Computed properties of Ba4Sn2Sb5 (P2/m)

Ba4Sn2Sb5 was derived from Ba4Sn2Bi5 (P2/m) by replacing Bi by Sb.

We optimised the atoms and lattice with plane-wave r2SCAN in our DFT code, keeping the symmetry. We then ran the hybrid HSE06 (our DFT code) on the result. For comparison we relaxed it with PBEsol (our DFT code) and the machine-learned potential PET-OMat-S.

Computing times, on virtual CPUs of a shared Intel Xeon server
Method | k-points | One run
r2SCAN (our DFT code) | 4×7×4 | 3.1 min on 2 CPUs
r2SCAN (VASP) | 4×7×4 | not given
PBEsol (our DFT code) | 4×7×4 | 3.1 min on 1 CPU
r2SCAN+SOC (our DFT code) | 4×7×4 | 8.8 min on 6 CPUs
HSE06 (our DFT code) | 4×7×4 | 4.8 min on 8 CPUs
HISS (our DFT code) | 4×7×4 | 6.3 min on 8 CPUs
PET-OMat-S | n/a | under 1 s on 1 CPU
One run is the wall time to compute the 11-atom cell from scratch, at fixed geometry with those k-points, plus any analysis of its bands, orbitals and charges, which differs between methods.

HSE06 tends to make a metal's bands too wide and its moments too large, so a GGA is often nearer to measurement. The density of states is a broadened average over interpolated bands, and can be 20% or more from the value at the Fermi level itself.

The crystal is monoclinic, P2/m (No. 10), with a = 8.094 Å, b = 5.121 Å, c = 9.668 Å, β = 95.6°. Its sites are Sn 2n (0.416, 1/2, 0.363); Ba 2m (0.247, 0, 0.607), 2m (0.266, 0, 0.121); Sb 1b (0, 1/2, 0), 2n (0.056, 1/2, 0.336), 2n (0.634, 1/2, 0.118).

Property | Method and value
Formation energy (eV/atom) | r2SCAN gives −0.848, PBEsol gives −0.757, PET-OMat-S gives −0.700
Volume per atom (Å³) | r2SCAN gives 36.26, PBEsol gives 34.37, PET-OMat-S gives 36.68
Bulk modulus (GPa) | PET-OMat-S gives 32
Density of states within 0.4 eV of E_F (states/eV per atom) | r2SCAN gives 0.40, HSE06 gives 0.34, PBEsol gives 0.45

It has no band gap in r2SCAN, and the states at the Fermi level are mainly Sb p and Sn p. It has none in HSE06 or HISS either.

At 0 K, PET-OMat-S finds a vibration that is very soft or unstable.